Crystal record: TaMoN2 (C2/m)

The starting structure is that of MoN (P6_3/mmc), with 1/2 of the Mo replaced by Ta in one ordered arrangement.

How was it computed?
VASP relaxed the cell in PBE, with PBE PAW potentials (N, Mo_sv, Ta_pv), a 520 eV cutoff, Gaussian smearing of 0.1 eV. A copy was also relaxed with the machine-learned potential PET-MAD-S 1.6.

Computing times, on virtual CPUs of a shared server
Method | k-points | One run
PBE (VASP) | 11×11×5 | 4 min on 6 CPUs
PET-MAD-S 1.6 | n/a | under 1 s on 1 CPU
One run is the wall time to compute the 12-atom cell from scratch, at fixed geometry with those k-points, plus any analysis of its bands, orbitals and charges, which differs between methods.

The density of states is a broadened average over interpolated bands, and can be 20% or more from the value at the Fermi level itself. The k-mesh alone can make changes of about 3% in the density of states, so its trend here is hardly resolved.

Where are the atoms?
{"space_group": "C2/m (No. 12)", "abc_angstrom": [12.593, 2.91, 7.659], "angles": [90, 115.88, 90], "sites": [["N", "4i", 0.6953, 0, 0.1383], ["N", "4i", 0.0287, 0, 0.8092], ["N", "4i", 0.3611, 0, 0.4745], ["Mo", "4i", 0.1687, 0, 0.3395], ["Mo", "2c", 0, 0, 0.5], ["Ta", "4i", 0.3362, 0, 0.1743], ["Ta", "2b", 0, 0.5, 0]]}

What does the calculation predict?
Formation energy (eV/atom): PBE gives −0.692, PET-MAD-S 1.6 gives −0.823
Volume per atom (Å³): PBE gives 10.52, PET-MAD-S 1.6 gives 10.42
Bulk modulus (GPa): PET-MAD-S 1.6 gives 276
Density of states within 0.4 eV of E_F (states/eV per atom): PBE gives 0.38

It has no band gap in PBE, and the states at the Fermi level are mainly Mo d and Ta d.

What is known of its stability?
At 0 K, PET-MAD-S 1.6 finds it unstable, with imaginary vibration in a supercell of 24 atoms (down to 124i cm⁻¹).